Relaxed structures: CdZnS2

Biaxial strain was applied to CdZnS2 in the (0001) plane. Positive strain is tensile. Indices refer to the conventional cell of the ordered crystal (P3m1). The atoms and the rest of the lattice relaxed, so that the only stress is the imposed one.

CdZnS2 (P3m1), -2.4% biaxial strain in the (0001) plane, relaxed in PBE (GPAW):
{"group": "P3m1", "cell": {"a": 3.906, "c": 6.727}, "sites": [["Cd", "1c", "2/3", "1/3", 0.5105], ["S", "1b", "1/3", "2/3", 0.35], ["S", "1c", "2/3", "1/3", 0.8876], ["Zn", "1b", "1/3", "2/3", 0.002]]}

CdZnS2 (P3m1), -1.2% biaxial strain in the (0001) plane, relaxed in PBE (GPAW):
{"group": "P3m1", "cell": {"a": 3.954, "c": 6.671}, "sites": [["Cd", "1c", "2/3", "1/3", 0.5079], ["S", "1b", "1/3", "2/3", 0.3523], ["S", "1c", "2/3", "1/3", 0.8892], ["Zn", "1b", "1/3", "2/3", 0.0006]]}

CdZnS2 (P3m1), +1.2% biaxial strain in the (0001) plane, relaxed in PBE (GPAW):
{"group": "P3m1", "cell": {"a": 4.05, "c": 6.562}, "sites": [["Cd", "1c", "2/3", "1/3", 0.5026], ["S", "1b", "1/3", "2/3", 0.357], ["S", "1c", "2/3", "1/3", 0.8922], ["Zn", "1b", "1/3", "2/3", 0.9982]]}

CdZnS2 (P3m1), +2.4% biaxial strain in the (0001) plane, relaxed in PBE (GPAW):
{"group": "P3m1", "cell": {"a": 4.098, "c": 6.509}, "sites": [["Cd", "1c", "2/3", "1/3", 0.5], ["S", "1b", "1/3", "2/3", 0.3593], ["S", "1c", "2/3", "1/3", 0.8936], ["Zn", "1b", "1/3", "2/3", 0.9972]]}

CdZnS2 (P3m1), +2.4% biaxial strain in the (0001) plane, other dimensions held, relaxed in PBE (GPAW):
{"group": "P3m1", "cell": {"a": 4.098, "c": 6.617}, "sites": [["Cd", "1c", "2/3", "1/3", 0.5014], ["S", "1b", "1/3", "2/3", 0.3577], ["S", "1c", "2/3", "1/3", 0.8919], ["Zn", "1b", "1/3", "2/3", 0.999]]}
